Relaxed structures: RuCo6

The amount of Fe in RuCo6 was varied, by putting it in place of one Co atom (site 3 of 3) in cells of 28 and 7 atoms. In each cell the atoms and the lattice relaxed.

Fe substituting for Co (site 3 of 3) in RuCo6 (R-3m), 4.17% Fe, spin-polarized, relaxed in PBEsol:
{"group": "R3m", "cell": {"a": 5.017, "c": 42.265}, "sites": [["Co", "3a", 0, 0, 0.2833], ["Co", "3a", 0, 0, 0.43], ["Co", "3a", 0, 0, 0.5705], ["Co", "3a", 0, 0, 0.7164], ["Co", "3a", 0, 0, 0.8565], ["Co", "9b", 0.0001, 0.5001, 0.1433], ["Co", "9b", 0.0003, 0.5001, 0.5703], ["Co", "9b", 0.0034, 0.5017, 0.4294], ["Co", "9b", 0.1668, 0.3335, 0.0499], ["Co", "9b", 0.1669, 0.3338, 0.6168], ["Co", "9b", 0.1683, 0.3366, 0.1904], ["Fe", "3a", 0, 0, 0.1433], ["Ru", "3a", 0, 0, 0.0003], ["Ru", "9b", 0.0002, 0.5001, 0.9998]]}

Fe substituting for Co (site 3 of 3) in RuCo6 (R-3m), 4.17% Fe, spin-polarized, relaxed in r2SCAN (doubtful):
{"group": "R3m", "cell": {"a": 5.083, "c": 43.14}, "sites": [["Co", "3a", 0, 0, 0.2831], ["Co", "3a", 0, 0, 0.4303], ["Co", "3a", 0, 0, 0.5702], ["Co", "3a", 0, 0, 0.7166], ["Co", "3a", 0, 0, 0.8564], ["Co", "9b", 0.0007, 0.5004, 0.57], ["Co", "9b", 0.0029, 0.5015, 0.4297], ["Co", "9b", 0.1667, 0.3334, 0.4767], ["Co", "9b", 0.1669, 0.3337, 0.6166], ["Co", "9b", 0.167, 0.334, 0.0501], ["Co", "9b", 0.1682, 0.3364, 0.1904], ["Fe", "3a", 0, 0, 0.1434], ["Ru", "3a", 0, 0, 0.0001], ["Ru", "9b", 0.0001, 0.5001, 0.9999]]}

Fe substituting for Co (site 3 of 3) in RuCo6 (R-3m), 16.7% Fe, spin-polarized, relaxed in PBEsol:
7
Lattice="2.516 0 0 -1.258 -2.1789 0 0 1.4526 -14.1154" pbc="T T T"
Fe 1.258 0.726 -13.124
Co 1.258 -0.726 -11.11
Co 0 0 -9.159
Ru 0 -1.453 -7.05
Co 1.258 -0.726 -4.951
Co 0 0 -2.986
Co 0 -1.453 -1.023

Fe substituting for Co (site 3 of 3) in RuCo6 (R-3m), 16.7% Fe, spin-polarized, relaxed in r2SCAN (doubtful):
7
Lattice="2.5513 0 0 -1.2756 -2.2095 0 0 1.473 -14.4144" pbc="T T T"
Fe 1.276 0.736 -13.408
Co 1.276 -0.736 -11.346
Co 0 0 -9.36
Ru 0 -1.473 -7.197
Co 1.276 -0.736 -5.046
Co 0 0 -3.041
Co 0 -1.473 -1.052
